Computed properties of In2Ge2Te7 (C2/m)

This crystal was derived from In2Ge2O7 (C2/m) by replacing O by Te.

We optimised the atoms and lattice with plane-wave PBEsol in VASP, keeping the symmetry. For comparison we relaxed it with the machine-learned potential MACE-MPA-0.

Computing times, on virtual CPUs of a shared Intel Xeon server
Method | k-points | One run
PBEsol (VASP) | 4×4×5 | 3.6 min on 4 CPUs
HLE17 (VASP) | 4×4×5 | 18 min on 4 CPUs
MACE-MPA-0 | n/a | under 1 s on 1 CPU
One run is the wall time to compute the 11-atom cell from scratch, at fixed geometry with those k-points, plus any analysis of its bands, orbitals and charges, which differs between methods.

An atom moved by 1.4 Å as the cell relaxed, so its bonds may not be those that it was built with. The cell's proportions changed by 164% as it relaxed. The density of states is a broadened average over interpolated bands, and can be 20% or more from the value at the Fermi level itself.

Monoclinic, C2/m (No. 12), with a = 13.575 Å, b = 8.545 Å, c = 8.584 Å, β = 127.8°
Te 2d (0, 1/2, 1/2), 4i (0.7129, 0, 0.140), 8j (0.0499, 0.206, 0.350)
Ge 4i (0.2552, 0, 0.514)
In 4g (0, 0.308, 0)

At 0 K, MACE-MPA-0 finds it unstable, with imaginary vibration at the zone centre (down to 47i cm⁻¹).

Formation energy (eV/atom): PBEsol gives −0.006, MACE-MPA-0 gives −0.096
Volume per atom (Å³): PBEsol gives 35.78, MACE-MPA-0 gives 38.37
Bulk modulus (GPa): MACE-MPA-0 gives 20
Density of states within 0.4 eV of E_F (states/eV per atom): PBEsol gives 0.25

It has no band gap in PBEsol, and the states at the Fermi level are mainly Te p.